Relaxed structures: Ge2WCrTe6

Biaxial strain was applied to a sheet of Ge2WCrTe6 in its plane. Positive strain is tensile. Only the atoms relaxed in the strained cells.

A sheet of Ge2WCrTe6, spin-polarized, relaxed in PBEsol (GPAW):
10
Lattice="6.7884 0 0 -3.3942 5.8789 0 0 0 16.3758" pbc="T T F"
Te 4.227 0.02 6.479
Te 1.298 2.208 6.479
Te 4.658 3.651 6.479
Ge 0 0 6.982
Cr 3.394 1.96 8.194
W 0 3.919 8.194
Ge 0 0 9.405
Te 2.561 0.02 9.909
Te 5.491 2.208 9.909
Te 2.13 3.651 9.909

A sheet of Ge2WCrTe6, +1.2% biaxial strain in its plane, spin-polarized, relaxed in PBEsol (GPAW):
10
Lattice="6.87 0 0 -3.435 5.9496 0 0 0 16.3758" pbc="T T F"
Te 4.293 0.015 6.504
Te 1.302 2.224 6.504
Te 4.71 3.71 6.504
Ge 0 0 6.981
Cr 3.435 1.983 8.194
W 0 3.966 8.194
Ge 0 0 9.406
Te 2.577 0.015 9.883
Te 5.568 2.224 9.883
Te 2.16 3.71 9.883

A sheet of Ge2WCrTe6, +2.4% biaxial strain in its plane, spin-polarized, relaxed in PBEsol (GPAW):
10
Lattice="6.9515 0 0 -3.4757 6.0201 0 0 0 16.3758" pbc="T T F"
Te 4.366 0.018 6.523
Te 1.308 2.23 6.523
Te 4.753 3.772 6.523
Ge 0 0 6.986
Cr 3.476 2.007 8.194
W 0 4.013 8.194
Ge 0 0 9.401
Te 2.586 0.018 9.864
Te 5.643 2.23 9.864
Te 2.198 3.772 9.864

A sheet of Ge2WCrTe6, +4.8% biaxial strain in its plane, spin-polarized, relaxed in PBEsol (GPAW):
10
Lattice="7.1144 0 0 -3.5572 6.1612 0 0 0 16.3758" pbc="T T F"
Te 4.497 0.007 6.572
Te 1.315 2.264 6.572
Te 4.86 3.891 6.572
Ge 0 0 6.988
Cr 3.557 2.054 8.194
W 0 4.107 8.194
Ge 0 0 9.399
Te 2.618 0.007 9.815
Te 5.799 2.264 9.815
Te 2.254 3.891 9.815
